Relaxed structures: SiO2

Biaxial strain was applied to SiO2 in the (10-10) plane. Positive strain is tensile. The atoms and the rest of the lattice relaxed, so that the only stress is the imposed one.

SiO2 (P6222), -3% biaxial strain in the (10-10) plane, relaxed in PBE (VASP):
{"group": "C222", "cell": {"a": 4.954, "b": 9.114, "c": 5.42}, "sites": [["O", "4h", 0, 0.2052, 0.5], ["O", "8l", 0.1919, 0.395, 0.164], ["Si", "2b", 0, 0.5, 0], ["Si", "4k", 0.25, 0.25, 0.3272]]}

SiO2 (P6222), -1.5% biaxial strain in the (10-10) plane, relaxed in PBE (VASP):
{"group": "C222", "cell": {"a": 5.031, "b": 8.98, "c": 5.504}, "sites": [["O", "4h", 0, 0.2066, 0.5], ["O", "8l", 0.1896, 0.3954, 0.1654], ["Si", "2b", 0, 0.5, 0], ["Si", "4k", 0.25, 0.25, 0.3304]]}

SiO2 (P6222), +1.5% biaxial strain in the (10-10) plane, relaxed in PBE (VASP):
{"group": "C222", "cell": {"a": 5.184, "b": 8.711, "c": 5.672}, "sites": [["O", "4h", 0, 0.2099, 0.5], ["O", "8l", 0.1858, 0.3964, 0.1677], ["Si", "2b", 0, 0.5, 0], ["Si", "4k", 0.25, 0.25, 0.336]]}

SiO2 (P6222), +3% biaxial strain in the (10-10) plane, relaxed in PBE (VASP):
{"group": "C222", "cell": {"a": 5.261, "b": 8.576, "c": 5.756}, "sites": [["O", "4g", 0, 0.2116, 0], ["O", "8l", 0.1842, 0.3969, 0.6688], ["Si", "2c", 0, 0.5, 0.5], ["Si", "4k", 0.25, 0.25, 0.8384]]}

SiO2 (P6222), +3% biaxial strain in the (10-10) plane, other dimensions held, relaxed in PBE (VASP):
{"group": "C222", "cell": {"a": 5.261, "b": 8.846, "c": 5.756}, "sites": [["O", "4g", 0, 0.2132, 0], ["O", "8l", 0.1807, 0.3945, 0.6675], ["Si", "2c", 0, 0.5, 0.5], ["Si", "4k", 0.25, 0.25, 0.8358]]}
